Relaxed structures: NiCu

In NiCu, every Cu atom was replaced by Fe, Mo or Ru. Each began in the structure of NiCu, and the atoms and the lattice relaxed within its symmetry.

NiCu (Pm-3m), spin-polarized, relaxed in LDA (Quantum ESPRESSO):
{"group": "Pm-3m", "cell": {"a": 2.753}, "sites": [["Cu", "1a", 0, 0, 0], ["Ni", "1b", 0.5, 0.5, 0.5]]}

NiCu (Pm-3m), spin-polarized, relaxed in revTPSS (VASP):
{"group": "Pm-3m", "cell": {"a": 2.781}, "sites": [["Cu", "1a", 0, 0, 0], ["Ni", "1b", 0.5, 0.5, 0.5]]}

NiCu (Pm-3m), spin-polarized, relaxed in mBEEF (VASP):
{"group": "Pm-3m", "cell": {"a": 2.798}, "sites": [["Cu", "1a", 0, 0, 0], ["Ni", "1b", 0.5, 0.5, 0.5]]}

NiFe (Pm-3m), spin-polarized, unstable to distortion according to a learned potential, relaxed in r2SCAN (VASP):
{"group": "Pm-3m", "cell": {"a": 2.842}, "sites": [["Fe", "1a", 0, 0, 0], ["Ni", "1b", 0.5, 0.5, 0.5]]}

NiFe (Pm-3m), spin-polarized, unstable to distortion according to a learned potential, relaxed in revTPSS (VASP):
{"group": "Pm-3m", "cell": {"a": 2.812}, "sites": [["Fe", "1a", 0, 0, 0], ["Ni", "1b", 0.5, 0.5, 0.5]]}

NiFe (Pm-3m), spin-polarized, unstable to distortion according to a learned potential, relaxed in mBEEF (VASP):
{"group": "Pm-3m", "cell": {"a": 2.835}, "sites": [["Fe", "1a", 0, 0, 0], ["Ni", "1b", 0.5, 0.5, 0.5]]}

NiMo (Pm-3m), unstable to distortion according to a learned potential, relaxed in r2SCAN (VASP):
{"group": "Pm-3m", "cell": {"a": 2.974}, "sites": [["Mo", "1a", 0, 0, 0], ["Ni", "1b", 0.5, 0.5, 0.5]]}

NiMo (Pm-3m), unstable to distortion according to a learned potential, relaxed in LDA (Quantum ESPRESSO):
{"group": "Pm-3m", "cell": {"a": 2.934}, "sites": [["Mo", "1a", 0, 0, 0], ["Ni", "1b", 0.5, 0.5, 0.5]]}

NiMo (Pm-3m), unstable to distortion according to a learned potential, relaxed in revTPSS (VASP):
{"group": "Pm-3m", "cell": {"a": 2.963}, "sites": [["Mo", "1a", 0, 0, 0], ["Ni", "1b", 0.5, 0.5, 0.5]]}

NiMo (Pm-3m), unstable to distortion according to a learned potential, relaxed in mBEEF (VASP):
{"group": "Pm-3m", "cell": {"a": 2.958}, "sites": [["Mo", "1a", 0, 0, 0], ["Ni", "1b", 0.5, 0.5, 0.5]]}

NiRu (Pm-3m), unstable to distortion according to a learned potential, relaxed in r2SCAN (VASP):
{"group": "Pm-3m", "cell": {"a": 2.892}, "sites": [["Ni", "1b", 0.5, 0.5, 0.5], ["Ru", "1a", 0, 0, 0]]}

NiRu (Pm-3m), unstable to distortion according to a learned potential, relaxed in LDA (Quantum ESPRESSO):
{"group": "Pm-3m", "cell": {"a": 2.856}, "sites": [["Ni", "1b", 0.5, 0.5, 0.5], ["Ru", "1a", 0, 0, 0]]}

NiRu (Pm-3m), unstable to distortion according to a learned potential, relaxed in revTPSS (VASP):
{"group": "Pm-3m", "cell": {"a": 2.884}, "sites": [["Ni", "1b", 0.5, 0.5, 0.5], ["Ru", "1a", 0, 0, 0]]}

NiRu (Pm-3m), unstable to distortion according to a learned potential, relaxed in mBEEF (VASP):
{"group": "Pm-3m", "cell": {"a": 2.873}, "sites": [["Ni", "1b", 0.5, 0.5, 0.5], ["Ru", "1a", 0, 0, 0]]}

NiRu (Pm-3m), held on the lattice of NiCu, spin-polarized, relaxed in r2SCAN (VASP):
{"group": "Pm-3m", "cell": {"a": 2.797}, "sites": [["Ni", "1b", 0.5, 0.5, 0.5], ["Ru", "1a", 0, 0, 0]]}

NiRu (Pm-3m), held on the lattice of NiCu, spin-polarized, relaxed in PBEsol (VASP):
{"group": "Pm-3m", "cell": {"a": 2.789}, "sites": [["Ni", "1b", 0.5, 0.5, 0.5], ["Ru", "1a", 0, 0, 0]]}

NiRu (Pm-3m), held on the lattice of NiCu, spin-polarized, relaxed in LDA (Quantum ESPRESSO):
{"group": "Pm-3m", "cell": {"a": 2.753}, "sites": [["Ni", "1b", 0.5, 0.5, 0.5], ["Ru", "1a", 0, 0, 0]]}

NiRu (Pm-3m), held on the lattice of NiCu, spin-polarized, relaxed in revTPSS (VASP):
{"group": "Pm-3m", "cell": {"a": 2.781}, "sites": [["Ni", "1b", 0.5, 0.5, 0.5], ["Ru", "1a", 0, 0, 0]]}

NiRu (Pm-3m), held on the lattice of NiCu, spin-polarized, relaxed in mBEEF (VASP):
{"group": "Pm-3m", "cell": {"a": 2.798}, "sites": [["Ni", "1b", 0.5, 0.5, 0.5], ["Ru", "1a", 0, 0, 0]]}
